Crystal record: InGa3P2Sb2 (P-4m2)

This crystal was modelled from InGa3P2As2 (P-4m2; itself made from GaAs by substitution) by replacing As by Sb.

The geometry is from r2SCAN (VASP, 450 eV cutoff) under symmetry constraints. Single-point runs followed with the hybrid HSE06 (VASP). Values from PBEsol (VASP) follow a separate relaxation.

Computing times, on virtual CPUs of a shared Intel Xeon server
Method | k-points | One run
r2SCAN (VASP) | 10×10×4 | 3.7 min on 2 CPUs
PBEsol (VASP) | 10×10×4 | 4.1 min on 1 CPU
r2SCAN+rVV10 (VASP) | 10×10×4 | 6.9 min on 2 CPUs
mTASK (VASP) | 10×10×4 | 21 min on 2 CPUs
HSE06 (VASP) | 10×10×4 | 38 min on 16 CPUs
HSE12 (VASP) | 6×6×2 | 9.3 min on 16 CPUs
One run is the wall time to compute the 8-atom cell from scratch, at fixed geometry with those k-points, plus any analysis of its bands, orbitals and charges, which differs between methods. HSE06 (VASP) takes its exact exchange from every second k-point along each axis.

Spin-orbit coupling is left out of the properties listed below, though the crystal holds Sb. The formation energy's elemental references include orthorhombic P. The thermal expansion is from quasi-harmonic theory to first order, for the perfect crystal. Against 74 measured crystals, r2SCAN's mean coefficient was typically 10% off, and one time in ten 30% or more. PBEsol's was no worse, at 9% and 21%. The phonons were computed in supercells, with k-meshes of their own. The learned potential's expansion is only a rough guide: typically 10% off PBEsol's, and at times a third or more.

The crystal is tetragonal (P-4m2). Its primitive cell in POSCAR format:
InGa3P2Sb2
1.0
4.157 0 0
0 4.157 0
0 0 11.872
P Ga Sb In
2 3 2 1
Direct
0 0.5 0.1067
0.5 0 0.8933
0 0 0.7855
0.5 0.5 0
0 0 0.2145
0.5 0 0.3474
0 0.5 0.6526
0.5 0.5 0.5

Property | r2SCAN | HSE06 | PBEsol
Band gap (eV) | 0.34 | 0.71 | 0.00
Formation energy (eV/atom) | −0.266 | n/a | −0.151
Volume per atom (Å³) | 25.64 | n/a | 25.37
Mean linear thermal expansion coefficient at 300 K (10⁻⁶/K) | 6.11 | n/a | 5.71

At 0 K, r2SCAN finds no imaginary vibration at the zone centre.